Relaxed structures: BaSrCa3Te5

In BaSrCa3Te5, every Sr atom was replaced by Mg, Zn or Cd. Each began in the structure of BaSrCa3Te5, and the atoms and the lattice relaxed within its symmetry.

BaSrCa3Te5 (Cm), relaxed in BEEF-vdW (VASP):
{"group": "Cm", "cell": {"a": 15.598, "b": 4.707, "c": 11.55, "beta": 119.58}, "sites": [["Ba", "2a", 0.0012, 0, 0.9969], ["Ca", "2a", 0.0961, 0.5, 0.4028], ["Ca", "2a", 0.2025, 0, 0.7935], ["Ca", "2a", 0.4016, 0, 0.5998], ["Sr", "2a", 0.2983, 0.5, 0.2068], ["Te", "2a", 0.0025, 0, 0.5061], ["Te", "2a", 0.1067, 0.5, 0.8849], ["Te", "2a", 0.2008, 0, 0.3174], ["Te", "2a", 0.2946, 0.5, 0.6872], ["Te", "2a", 0.3956, 0, 0.1048]]}

BaCa3MgTe5 (Cm), relaxed in BEEF-vdW (VASP):
{"group": "Cm", "cell": {"a": 15.234, "b": 4.568, "c": 11.351, "beta": 118.99}, "sites": [["Ba", "2a", 0.0019, 0, 0.9964], ["Ca", "2a", 0.0958, 0.5, 0.3999], ["Ca", "2a", 0.3027, 0.5, 0.2089], ["Ca", "2a", 0.4007, 0, 0.6026], ["Mg", "2a", 0.1922, 0, 0.7833], ["Te", "2a", 0.0033, 0, 0.5092], ["Te", "2a", 0.1171, 0.5, 0.8843], ["Te", "2a", 0.2063, 0, 0.3139], ["Te", "2a", 0.2873, 0.5, 0.6935], ["Te", "2a", 0.3927, 0, 0.1079]]}

BaCa3MgTe5 (Cm), relaxed in r2SCAN (our DFT code):
{"group": "Cm", "cell": {"a": 15.087, "b": 4.521, "c": 11.238, "beta": 119.02}, "sites": [["Ba", "2a", 0.0022, 0, 0.9966], ["Ca", "2a", 0.0955, 0.5, 0.3996], ["Ca", "2a", 0.3025, 0.5, 0.2096], ["Ca", "2a", 0.4009, 0, 0.6031], ["Mg", "2a", 0.1925, 0, 0.783], ["Te", "2a", 0.0031, 0, 0.5087], ["Te", "2a", 0.1173, 0.5, 0.8841], ["Te", "2a", 0.2064, 0, 0.3147], ["Te", "2a", 0.2874, 0.5, 0.6926], ["Te", "2a", 0.3922, 0, 0.108]]}

BaCa3CdTe5 (Cm), relaxed in BEEF-vdW (VASP):
{"group": "Cm", "cell": {"a": 15.24, "b": 4.601, "c": 11.469, "beta": 118.39}, "sites": [["Ba", "2a", 0.0011, 0, 0.0007], ["Ca", "2a", 0.0986, 0.5, 0.3998], ["Ca", "2a", 0.1983, 0, 0.7924], ["Ca", "2a", 0.401, 0, 0.598], ["Cd", "2a", 0.3152, 0.5, 0.2269], ["Te", "2a", 0.0001, 0, 0.4967], ["Te", "2a", 0.1, 0.5, 0.8784], ["Te", "2a", 0.2091, 0, 0.3081], ["Te", "2a", 0.2932, 0.5, 0.6864], ["Te", "2a", 0.3834, 0, 0.1126]]}

BaCa3CdTe5 (Cm), relaxed in r2SCAN (our DFT code):
{"group": "Cm", "cell": {"a": 15.075, "b": 4.54, "c": 11.331, "beta": 118.47}, "sites": [["Ba", "2a", 0.4999, 0.5, 0.0013], ["Ca", "2a", 0.0988, 0.5, 0.3987], ["Ca", "2a", 0.1978, 0, 0.791], ["Ca", "2a", 0.402, 0, 0.5985], ["Cd", "2a", 0.3143, 0.5, 0.2265], ["Te", "2a", 0.1016, 0.5, 0.8809], ["Te", "2a", 0.2103, 0, 0.3079], ["Te", "2a", 0.2931, 0.5, 0.6855], ["Te", "2a", 0.3825, 0, 0.114], ["Te", "2a", 0.4997, 0.5, 0.4958]]}

BaCa3CdTe5 (Cm), held on the lattice of BaSrCa3Te5, relaxed in PBEsol (our DFT code):
{"group": "Cm", "cell": {"a": 15.21, "b": 4.59, "c": 11.257, "beta": 119.57}, "sites": [["Ba", "2a", 0.0003, 0, 0.0028], ["Ca", "2a", 0.0979, 0.5, 0.3991], ["Ca", "2a", 0.1979, 0, 0.791], ["Ca", "2a", 0.404, 0, 0.6003], ["Cd", "2a", 0.3064, 0.5, 0.2146], ["Te", "2a", 0.1067, 0.5, 0.8896], ["Te", "2a", 0.2121, 0, 0.3091], ["Te", "2a", 0.2936, 0.5, 0.686], ["Te", "2a", 0.3831, 0, 0.1136], ["Te", "2a", 0.498, 0.5, 0.494]]}

BaCa3CdTe5 (Cm), held on the lattice of BaSrCa3Te5, relaxed in BEEF-vdW (VASP):
{"group": "Cm", "cell": {"a": 15.6, "b": 4.707, "c": 11.551, "beta": 119.58}, "sites": [["Ba", "2a", 0.002, 0, 0.0004], ["Ca", "2a", 0.0986, 0.5, 0.4005], ["Ca", "2a", 0.1978, 0, 0.7938], ["Ca", "2a", 0.4004, 0, 0.5976], ["Cd", "2a", 0.315, 0.5, 0.2228], ["Te", "2a", 0.101, 0.5, 0.8806], ["Te", "2a", 0.2092, 0, 0.309], ["Te", "2a", 0.2924, 0.5, 0.6872], ["Te", "2a", 0.3846, 0, 0.1122], ["Te", "2a", 0.4989, 0.5, 0.4958]]}

BaCa3CdTe5 (Cm), held on the lattice of BaSrCa3Te5, relaxed in r2SCAN (our DFT code):
{"group": "Cm", "cell": {"a": 15.439, "b": 4.658, "c": 11.434, "beta": 119.58}, "sites": [["Ba", "2a", 0.0008, 0, 0.0009], ["Ca", "2a", 0.0989, 0.5, 0.3994], ["Ca", "2a", 0.1971, 0, 0.7926], ["Ca", "2a", 0.4012, 0, 0.598], ["Cd", "2a", 0.3151, 0.5, 0.2234], ["Te", "2a", 0.1021, 0.5, 0.8825], ["Te", "2a", 0.2106, 0, 0.3083], ["Te", "2a", 0.2922, 0.5, 0.6864], ["Te", "2a", 0.3836, 0, 0.1138], ["Te", "2a", 0.4985, 0.5, 0.4947]]}
